Relaxed structures: In4P3As

One point defect at a time was put into In4P3As: In-on-P antisite (site 2 of 2); P-on-As antisite; In vacancy (next to 1 As and 3 P). The perfect cell has 32 atoms. Its lattice was held, and the atoms relaxed.

In4P3As (Amm2), relaxed in PBEsol (VASP):
{"group": "Amm2", "cell": {"a": 4.196, "b": 8.39, "c": 11.852}, "sites": [["As", "2b", 0.5, 0, 0.6254], ["In", "2a", 0, 0, 0.0003], ["In", "2a", 0, 0, 0.4955], ["In", "4e", 0.5, 0.2452, 0.2521], ["P", "2b", 0.5, 0, 0.1247], ["P", "4d", 0, 0.2493, 0.8749]]}

A neutral In-on-P antisite (site 2 of 2) in In4P3As (Amm2), 32-atom cell, spin-polarized, relaxed in PBEsol (VASP):
{"group": "Cmm2", "cell": {"a": 8.392, "b": 16.779, "c": 11.852}, "sites": [["As", "2a", 0, 0, 0.3708], ["As", "2b", 0, 0.5, 0.3741], ["As", "4e", 0, 0.2557, 0.8721], ["In", "2b", 0, 0.5, 0.8815], ["In", "4c", 0.25, 0.25, 0.0028], ["In", "4c", 0.25, 0.25, 0.4969], ["In", "4d", 0.2373, 0, 0.0149], ["In", "4d", 0.2469, 0, 0.5018], ["In", "4e", 0, 0.1235, 0.7527], ["In", "4e", 0, 0.132, 0.2551], ["In", "4e", 0, 0.3736, 0.2455], ["In", "4e", 0, 0.3765, 0.7274], ["P", "2a", 0, 0, 0.8792], ["P", "4e", 0, 0.2547, 0.3775], ["P", "8f", 0.2408, 0.1262, 0.6203], ["P", "8f", 0.2438, 0.1279, 0.1299]]}

A neutral P-on-As antisite in In4P3As (Amm2), 32-atom cell, relaxed in PBEsol (VASP):
{"group": "Cmm2", "cell": {"a": 8.392, "b": 16.779, "c": 11.852}, "sites": [["As", "2a", 0, 0, 0.3747], ["As", "4e", 0, 0.2491, 0.8746], ["In", "4c", 0.25, 0.25, 0.0055], ["In", "4c", 0.25, 0.25, 0.4997], ["In", "4d", 0.2449, 0.5, 0.5012], ["In", "4d", 0.2498, 0, 0.9998], ["In", "4e", 0, 0.1219, 0.7463], ["In", "4e", 0, 0.1277, 0.2478], ["In", "4e", 0, 0.3757, 0.2513], ["In", "4e", 0, 0.377, 0.7484], ["P", "2a", 0, 0, 0.8751], ["P", "2b", 0, 0.5, 0.3749], ["P", "2b", 0, 0.5, 0.8754], ["P", "4e", 0, 0.2508, 0.3752], ["P", "8f", 0.2487, 0.3757, 0.1262], ["P", "8f", 0.2489, 0.3752, 0.6239]]}

A neutral In vacancy (next to 1 As and 3 P) in In4P3As (Amm2), 32-atom cell, spin-polarized, relaxed in PBEsol (VASP):
31
Lattice="-8.3916 0 0 4.1958 -8.3896 0 0 0 11.8521" pbc="T T T"
P -4.167 -2.13 1.43
P -0.029 -2.13 1.43
P -4.192 -6.305 1.475
P -0.004 -6.305 1.475
In 2.098 -6.232 2.935
In -6.294 -2.183 2.89
In -2.098 -6.243 2.96
In -2.098 -2.106 2.963
As -6.294 -0.027 4.447
As 2.098 -8.343 4.505
P -2.098 -4.177 4.479
P 2.098 -4.195 4.473
In -4.202 -4.227 5.991
In 0.006 -4.227 5.991
In -4.168 -8.273 6.088
In -0.028 -8.273 6.088
P -4.201 -2.075 7.424
P 0.005 -2.075 7.424
P -4.035 -6.218 7.594
P -0.161 -6.218 7.594
In 2.098 -6.331 8.796
In -2.098 -2.167 8.9
In -6.294 -1.939 8.909
As -2.098 -4.646 10.019
P -2.098 -8.152 10.288
As -6.294 -4.174 10.367
P -2.098 -0.032 10.369
In -4.071 -4.25 11.791
In -0.125 -4.25 11.791
In -8.338 -0.001 11.794
In -4.249 -0.001 11.794
